Relaxed structures: PdNiGe2

Films of PdNiGe2 with (010) faces were cut to different thicknesses. Each has the bulk's composition, and bare surfaces. Indices refer to the conventional cell of the ordered crystal (P21/m). The in-plane lattice was held at the bulk's, and all atoms relaxed.

The (010) surface of PdNiGe2 (P21/m), 3.6 Å film, relaxed in PBE (Quantum ESPRESSO):
8
Lattice="6.0948 -0.0001 0 -0.028 5.6063 0 0 0 14.7762" pbc="T T F"
Ge -0.018 4.263 5.894
Ge 3.037 1.121 6.481
Ni 4.856 0.007 7.375
Pd 1.424 2.799 7.383
Pd 4.643 2.807 7.393
Ni 1.211 5.599 7.401
Ge 3.03 4.485 8.295
Ge 6.085 1.343 8.883
